Relaxed structures: PdNiTe2Se2

In PdNiTe2Se2, every Ni atom was replaced by Mn, Fe, Co or Pt. Each began in the structure of PdNiTe2Se2, and the atoms and the lattice relaxed within its symmetry.

PdNiTe2Se2 (P2/m), relaxed in PBEsol (VASP):
{"group": "P2/m", "cell": {"a": 4.973, "b": 3.726, "c": 6.63, "beta": 91.3}, "sites": [["Ni", "1a", 0, 0, 0], ["Pd", "1f", 0, 0.5, 0.5], ["Se", "2n", 0.2296, 0.5, 0.1649], ["Te", "2m", 0.2957, 0, 0.6907]]}

PdPtTe2Se2 (P2/m), relaxed in PBEsol (VASP):
{"group": "P2/m", "cell": {"a": 5.015, "b": 3.874, "c": 6.774, "beta": 91.88}, "sites": [["Pd", "1f", 0, 0.5, 0.5], ["Pt", "1a", 0, 0, 0], ["Se", "2n", 0.2383, 0.5, 0.173], ["Te", "2m", 0.2876, 0, 0.6762]]}

PdPtTe2Se2 (P2/m), held on the lattice of PdNiTe2Se2, relaxed in PBEsol (VASP):
{"group": "P2/m", "cell": {"a": 4.974, "b": 3.725, "c": 6.634, "beta": 91.25}, "sites": [["Pd", "1f", 0, 0.5, 0.5], ["Pt", "1a", 0, 0, 0], ["Se", "2n", 0.2513, 0.5, 0.1732], ["Te", "2m", 0.2979, 0, 0.6782]]}
